Ni2MoGe3 (Pmc21)

The starting structure is a calculated one from the Alexandria database (agm002227650).

Method
We optimised the atoms and lattice with plane-wave r2SCAN in our DFT code, keeping the symmetry. We then ran the hybrid HSE06 (our DFT code) on the result. For comparison we relaxed it with PBEsol (our DFT code) and the machine-learned potential PET-OMat-S.

Computing times, on virtual CPUs of a shared AMD EPYC server
Method | k-points | One run
r2SCAN (our DFT code) | 9×4×6 | 3.1 min on 1 CPU
r2SCAN (VASP) | 9×4×6 | not given
PBEsol (our DFT code) | 9×4×6 | 1.8 min on 1 CPU
r2SCAN (our DFT code, second run) | 9×4×6 | 88 s on 1 CPU
HSE06 (our DFT code) | 9×4×6 | 1.7 min on 8 CPUs
PET-OMat-S | n/a | under 1 s on 1 CPU
One run is the wall time to compute the 12-atom cell from scratch, at fixed geometry with those k-points, plus any analysis of its bands, orbitals and charges, which differs between methods.

The properties listed below are for a state with no moment on Ni. HSE06 tends to make a metal's bands too wide and its moments too large, so a GGA is often nearer to measurement. The density of states is a broadened average over interpolated bands, and can be 20% or more from the value at the Fermi level itself.

Properties
Property | r2SCAN | HSE06 | PBEsol | PET-OMat-S
Formation energy (eV/atom) | −0.217 | n/a | −0.318 | −0.223
Volume per atom (Å³) | 14.03 | n/a | 13.82 | 14.31
Bulk modulus (GPa) | n/a | n/a | 173 | 151
Density of states within 0.4 eV of E_F (states/eV per atom) | 0.30 | 0.21 | 0.31 | n/a
Shear modulus (GPa) | n/a | n/a | 92 | 76
Debye temperature from elasticity (K) | n/a | n/a | 451 | 412
Highest phonon at Γ (cm⁻¹) | n/a | n/a | 315 | 299

It has no band gap in r2SCAN, and the states at the Fermi level are mainly Mo d and Ni d. It has none in HSE06 either.

Stability
At 0 K, PBEsol finds no imaginary vibration at the zone centre.

Structure
{"space_group": "Pmc21 (No. 26)", "abc_angstrom": [3.521, 8.907, 5.369], "angles": [90, 90, 90], "sites": [["Ni", "2a", 0, 0.2213, 0.5058], ["Ni", "2b", 0.5, 0.4617, 0.484], ["Ge", "2a", 0, 0.3918, 0.1761], ["Ge", "2b", 0.5, 0.0818, 0.3412], ["Ge", "2b", 0.5, 0.7167, 0.3011], ["Mo", "2a", 0, 0.1044, 0.9996]]}